Relaxed structures: NbS

In NbS, one Nb atom in 18 was replaced by Na, In or Sn. All runs used one cell of 36 atoms, in which the atoms and the lattice relaxed.

Na substituting for Nb in NbS (P-3m1), 1 in 18, relaxed in r2SCAN:
{"group": "R-3m", "cell": {"a": 9.978, "c": 19.835}, "sites": [["Na", "3a", 0, 0, 0], ["Nb", "3b", 0, 0, 0.5], ["Nb", "6c", 0, 0, 0.165], ["Nb", "6c", 0, 0, 0.3314], ["Nb", "18f", 0, 0.3502, 0], ["Nb", "18g", 0, 0.3267, 0.5], ["S", "18h", 0.104, 0.552, 0.5828], ["S", "18h", 0.1102, 0.2204, 0.5849], ["S", "18h", 0.1104, 0.2209, 0.2474]]}

Na substituting for Nb in NbS (P-3m1), 1 in 18, relaxed in PBEsol:
{"group": "R-3m", "cell": {"a": 9.818, "c": 19.782}, "sites": [["Na", "3a", 0, 0, 0], ["Nb", "3b", 0, 0, 0.5], ["Nb", "6c", 0, 0, 0.1654], ["Nb", "6c", 0, 0, 0.3323], ["Nb", "18f", 0, 0.3449, 0], ["Nb", "18g", 0, 0.3311, 0.5], ["S", "18h", 0.1061, 0.5531, 0.5833], ["S", "18h", 0.1106, 0.2213, 0.2485], ["S", "18h", 0.1107, 0.2213, 0.5839]]}

In substituting for Nb in NbS (P-3m1), 1 in 18, relaxed in r2SCAN:
{"group": "R-3m", "cell": {"a": 10.003, "c": 19.986}, "sites": [["In", "3a", 0, 0, 0], ["Nb", "3b", 0, 0, 0.5], ["Nb", "6c", 0, 0, 0.1693], ["Nb", "6c", 0, 0, 0.3318], ["Nb", "18f", 0, 0.353, 0], ["Nb", "18g", 0, 0.3192, 0.5], ["S", "18h", 0.1014, 0.5507, 0.58], ["S", "18h", 0.1094, 0.2188, 0.5863], ["S", "18h", 0.1109, 0.5555, 0.9136]]}

In substituting for Nb in NbS (P-3m1), 1 in 18, relaxed in PBEsol:
{"group": "R-3m", "cell": {"a": 9.829, "c": 19.951}, "sites": [["In", "3a", 0, 0, 0], ["Nb", "3b", 0, 0, 0.5], ["Nb", "6c", 0, 0, 0.1687], ["Nb", "6c", 0, 0, 0.332], ["Nb", "18f", 0, 0.3462, 0], ["Nb", "18g", 0, 0.3247, 0.5], ["S", "18h", 0.1024, 0.5512, 0.5797], ["S", "18h", 0.1097, 0.2194, 0.5852], ["S", "18h", 0.1105, 0.5553, 0.9151]]}

Sn substituting for Nb in NbS (P-3m1), 1 in 18, relaxed in r2SCAN:
{"group": "R-3m", "cell": {"a": 10.008, "c": 20.051}, "sites": [["Nb", "3b", 0, 0, 0.5], ["Nb", "6c", 0, 0, 0.1689], ["Nb", "6c", 0, 0, 0.3314], ["Nb", "18f", 0, 0.3524, 0], ["Nb", "18g", 0, 0.3178, 0.5], ["S", "18h", 0.0986, 0.5493, 0.5778], ["S", "18h", 0.1094, 0.2188, 0.5866], ["S", "18h", 0.1105, 0.5553, 0.9138], ["Sn", "3a", 0, 0, 0]]}

Sn substituting for Nb in NbS (P-3m1), 1 in 18, relaxed in PBEsol:
{"group": "R-3m", "cell": {"a": 9.845, "c": 19.966}, "sites": [["Nb", "3b", 0, 0, 0.5], ["Nb", "6c", 0, 0, 0.1682], ["Nb", "6c", 0, 0, 0.3315], ["Nb", "18f", 0, 0.3462, 0], ["Nb", "18g", 0, 0.3232, 0.5], ["S", "18h", 0.0995, 0.5498, 0.5785], ["S", "18h", 0.1096, 0.2192, 0.5854], ["S", "18h", 0.1105, 0.5552, 0.9151], ["Sn", "3a", 0, 0, 0]]}
